WSb4 (C2/c)

This crystal was built from WP4 (C2/c) by replacing P by Sb.

How was it computed?
Our DFT code relaxed the cell in r2SCAN, with our DFT code's soft PAW datasets, plane waves to 500 eV, Gaussian smearing of 0.1 eV. That geometry also served for the hybrid HSE06 (our DFT code). A copy was also relaxed with PBEsol (our DFT code) and rMS-RPBEl (VASP).

Computing times, on virtual CPUs of a shared AMD EPYC server
Method | k-points | One run
r2SCAN (our DFT code) | 7×7×6 | 76 s on 2 CPUs
r2SCAN (VASP) | 7×7×6 | not given
PBEsol (our DFT code) | 7×7×6 | 97 s on 1 CPU
r2SCAN+rVV10 (VASP) | 7×7×6 | not given
rMS-RPBEl (VASP) | 7×7×6 | not given
HSE12s (our DFT code) | 7×7×6 | 73 s on 16 CPUs
HSE06 (our DFT code) | 7×7×6 | 63 s on 16 CPUs
One run is the wall time to compute the 10-atom cell from scratch, at fixed geometry with those k-points, plus any analysis of its bands, orbitals and charges, which differs between methods.

HSE06 tends to make a metal's bands too wide and its moments too large, so a GGA is often nearer to measurement. rMS-RPBEl is a regularised meta-GGA “made simple”, meant for molecules on metals. The density of states is a broadened average over interpolated bands, and can be 20% or more from the value at the Fermi level itself.

Where are the atoms?
The crystal is monoclinic, C2/c (No. 15), with a = 6.466 Å, b = 13.040 Å, c = 6.810 Å, β = 110.0°. Its sites are Sb 8f (0.259, 0.0861, 0.164), 8f (0.233, 0.2934, 0.304); W 4e (0, 0.0545, 3/4).

What does the calculation predict?
Formation energy (eV/atom): r2SCAN gives 0.309, PBEsol gives 0.315, rMS-RPBEl gives 0.323
Volume per atom (Å³): r2SCAN gives 26.97, PBEsol gives 26.22, rMS-RPBEl gives 26.65
Bulk modulus (GPa): PBEsol gives 74
Density of states at E_F (states/eV per atom): r2SCAN gives 0.30, HSE06 gives 0.16, PBEsol gives 0.40, rMS-RPBEl gives 0.39
Shear modulus (GPa): PBEsol gives 28
Debye temperature from elasticity (K): PBEsol gives 204
Highest phonon at Γ (cm⁻¹): PBEsol gives 209

It has no band gap in r2SCAN, and the states at the Fermi level are mainly W d and Sb p. It has none in HSE12s or HSE06 either. The machine-learned potential SevenNet-0 has no result, as it relaxes the crystal to another structure.

What is known of its stability?
At 0 K, PBEsol finds no imaginary vibration at the zone centre. In r2SCAN it is unstable against its elements.